Relaxed structures: InAlAsSb

In InAlAsSb, every As atom was replaced by N or P. Each began in the structure of InAlAsSb, and the atoms and the lattice relaxed within its symmetry.

InAlAsSb (P-4m2), relaxed in r2SCAN (VASP):
{"group": "P-4m2", "cell": {"a": 4.331, "c": 12.278}, "sites": [["Al", "2g", 0, 0.5, 0.108], ["As", "1a", 0, 0, 0], ["As", "1d", 0, 0, 0.5], ["In", "2g", 0, 0.5, 0.6244], ["Sb", "2f", 0.5, 0.5, 0.2328]]}

InAlAsSb (P-4m2), relaxed in PBEsol (VASP):
{"group": "P-4m2", "cell": {"a": 4.323, "c": 12.219}, "sites": [["Al", "2g", 0, 0.5, 0.1081], ["As", "1a", 0, 0, 0], ["As", "1d", 0, 0, 0.5], ["In", "2g", 0, 0.5, 0.6242], ["Sb", "2f", 0.5, 0.5, 0.2333]]}

InAlAsSb (P-4m2), relaxed in TPSS (VASP):
{"group": "P-4m2", "cell": {"a": 4.356, "c": 12.34}, "sites": [["Al", "2g", 0, 0.5, 0.1077], ["As", "1a", 0, 0, 0], ["As", "1d", 0, 0, 0.5], ["In", "2g", 0, 0.5, 0.6251], ["Sb", "2f", 0.5, 0.5, 0.2319]]}

InAlAsSb (P-4m2), relaxed in PBEsol+D3(BJ) (SIESTA):
{"group": "P-4m2", "cell": {"a": 4.301, "c": 12.147}, "sites": [["Al", "2g", 0, 0.5, 0.108], ["As", "1a", 0, 0, 0], ["As", "1d", 0, 0, 0.5], ["In", "2g", 0, 0.5, 0.6247], ["Sb", "2f", 0.5, 0.5, 0.2327]]}

InAlNSb (P-4m2), unstable to distortion according to a learned potential, relaxed in r2SCAN (VASP):
{"group": "P-4m2", "cell": {"a": 3.631, "c": 12.389}, "sites": [["Al", "2g", 0, 0.5, 0.0597], ["In", "2g", 0, 0.5, 0.5979], ["N", "1a", 0, 0, 0], ["N", "1d", 0, 0, 0.5], ["Sb", "2f", 0.5, 0.5, 0.2259]]}

InAlNSb (P-4m2), unstable to distortion according to a learned potential, relaxed in PBEsol (VASP):
{"group": "P-4m2", "cell": {"a": 3.617, "c": 12.382}, "sites": [["Al", "2g", 0, 0.5, 0.0607], ["In", "2g", 0, 0.5, 0.5975], ["N", "1a", 0, 0, 0], ["N", "1d", 0, 0, 0.5], ["Sb", "2f", 0.5, 0.5, 0.2262]]}

InAlNSb (P-4m2), unstable to distortion according to a learned potential, relaxed in TPSS (VASP):
{"group": "P-4m2", "cell": {"a": 3.64, "c": 12.483}, "sites": [["Al", "2g", 0, 0.5, 0.0601], ["In", "2g", 0, 0.5, 0.5984], ["N", "1a", 0, 0, 0], ["N", "1d", 0, 0, 0.5], ["Sb", "2f", 0.5, 0.5, 0.2244]]}

InAlPSb (P-4m2), relaxed in TPSS (VASP):
{"group": "P-4m2", "cell": {"a": 4.272, "c": 12.139}, "sites": [["Al", "2g", 0, 0.5, 0.1028], ["In", "2g", 0, 0.5, 0.6212], ["P", "1a", 0, 0, 0], ["P", "1d", 0, 0, 0.5], ["Sb", "2f", 0.5, 0.5, 0.2314]]}

InAlPSb (P-4m2), relaxed in PBEsol+D3(BJ) (SIESTA):
{"group": "P-4m2", "cell": {"a": 4.222, "c": 11.945}, "sites": [["Al", "2g", 0, 0.5, 0.103], ["In", "2g", 0, 0.5, 0.6206], ["P", "1a", 0, 0, 0], ["P", "1d", 0, 0, 0.5], ["Sb", "2f", 0.5, 0.5, 0.2321]]}

InAlPSb (P-4m2), held on the lattice of InAlAsSb, relaxed in r2SCAN (VASP):
{"group": "P-4m2", "cell": {"a": 4.331, "c": 12.279}, "sites": [["Al", "2g", 0, 0.5, 0.1042], ["In", "2g", 0, 0.5, 0.6205], ["P", "1a", 0, 0, 0], ["P", "1d", 0, 0, 0.5], ["Sb", "2f", 0.5, 0.5, 0.2327]]}

InAlPSb (P-4m2), held on the lattice of InAlAsSb, relaxed in PBEsol (VASP):
{"group": "P-4m2", "cell": {"a": 4.323, "c": 12.219}, "sites": [["Al", "2g", 0, 0.5, 0.1039], ["In", "2g", 0, 0.5, 0.6202], ["P", "1a", 0, 0, 0], ["P", "1d", 0, 0, 0.5], ["Sb", "2f", 0.5, 0.5, 0.2332]]}

InAlPSb (P-4m2), held on the lattice of InAlAsSb, relaxed in TPSS (VASP):
{"group": "P-4m2", "cell": {"a": 4.356, "c": 12.34}, "sites": [["Al", "2g", 0, 0.5, 0.1035], ["In", "2g", 0, 0.5, 0.6214], ["P", "1a", 0, 0, 0], ["P", "1d", 0, 0, 0.5], ["Sb", "2f", 0.5, 0.5, 0.2316]]}
